Relaxed structures: Gd3Ga5O12

In Gd3Ga5O12, every Ga atom was replaced by Al, Fe or In. Each began in the structure of Gd3Ga5O12, and the atoms and the lattice relaxed within its symmetry.

Gd3Ga5O12 (Ia-3d), spin-polarized, relaxed in PBEsol:
{"group": "Ia-3d", "cell": {"a": 12.349}, "sites": [["Ga", "16a", 0, 0, 0], ["Ga", "24d", 0, 0.25, 0.375], ["Gd", "24c", 0, 0.25, 0.125], ["O", "96h", 0.028, 0.055, 0.6495]]}

Gd3Ga5O12 (Ia-3d), spin-polarized, relaxed in r2SCAN:
{"group": "Ia-3d", "cell": {"a": 12.376}, "sites": [["Ga", "16a", 0, 0, 0], ["Ga", "24d", 0, 0.25, 0.375], ["Gd", "24c", 0, 0.25, 0.125], ["O", "96h", 0.0286, 0.0539, 0.6493]]}

Gd3Al5O12 (Ia-3d), spin-polarized, relaxed in PBEsol:
{"group": "Ia-3d", "cell": {"a": 12.082}, "sites": [["Al", "16a", 0, 0, 0], ["Al", "24d", 0, 0.25, 0.375], ["Gd", "24c", 0, 0.25, 0.125], ["O", "96h", 0.0312, 0.05, 0.6484]]}

Gd3Al5O12 (Ia-3d), spin-polarized, relaxed in r2SCAN:
{"group": "Ia-3d", "cell": {"a": 12.107}, "sites": [["Al", "16a", 0, 0, 0], ["Al", "24d", 0, 0.25, 0.375], ["Gd", "24c", 0, 0.25, 0.125], ["O", "96h", 0.0317, 0.049, 0.6483]]}

Gd3Fe5O12 (Ia-3d), spin-polarized, relaxed in PBEsol (doubtful: the run may have ended in a false, metastable or unconverged electronic or spin state):
{"group": "Ia-3d", "cell": {"a": 12.234}, "sites": [["Fe", "16a", 0, 0, 0], ["Fe", "24d", 0, 0.25, 0.375], ["Gd", "24c", 0, 0.25, 0.125], ["O", "96h", 0.0271, 0.0521, 0.6451]]}

Gd3Fe5O12 (Ia-3d), spin-polarized, relaxed in r2SCAN:
{"group": "Ia-3d", "cell": {"a": 12.51}, "sites": [["Fe", "16a", 0, 0, 0], ["Fe", "24d", 0, 0.25, 0.375], ["Gd", "24c", 0, 0.25, 0.125], ["O", "96h", 0.0275, 0.0564, 0.6505]]}

Gd3In5O12 (Ia-3d), spin-polarized, relaxed in r2SCAN:
{"group": "Ia-3d", "cell": {"a": 13.09}, "sites": [["Gd", "24c", 0, 0.25, 0.125], ["In", "16a", 0, 0, 0], ["In", "24d", 0, 0.25, 0.375], ["O", "96h", 0.0217, 0.0628, 0.6519]]}

Gd3Al5O12 (Ia-3d), held on the lattice of Gd3Ga5O12, spin-polarized, relaxed in PBEsol:
{"group": "Ia-3d", "cell": {"a": 12.349}, "sites": [["Al", "16a", 0, 0, 0], ["Al", "24d", 0, 0.25, 0.375], ["Gd", "24c", 0, 0.25, 0.125], ["O", "96h", 0.0302, 0.0475, 0.6492]]}

Gd3Al5O12 (Ia-3d), held on the lattice of Gd3Ga5O12, spin-polarized, relaxed in r2SCAN:
{"group": "Ia-3d", "cell": {"a": 12.376}, "sites": [["Al", "16a", 0, 0, 0], ["Al", "24d", 0, 0.25, 0.375], ["Gd", "24c", 0, 0.25, 0.125], ["O", "96h", 0.0308, 0.0466, 0.6491]]}
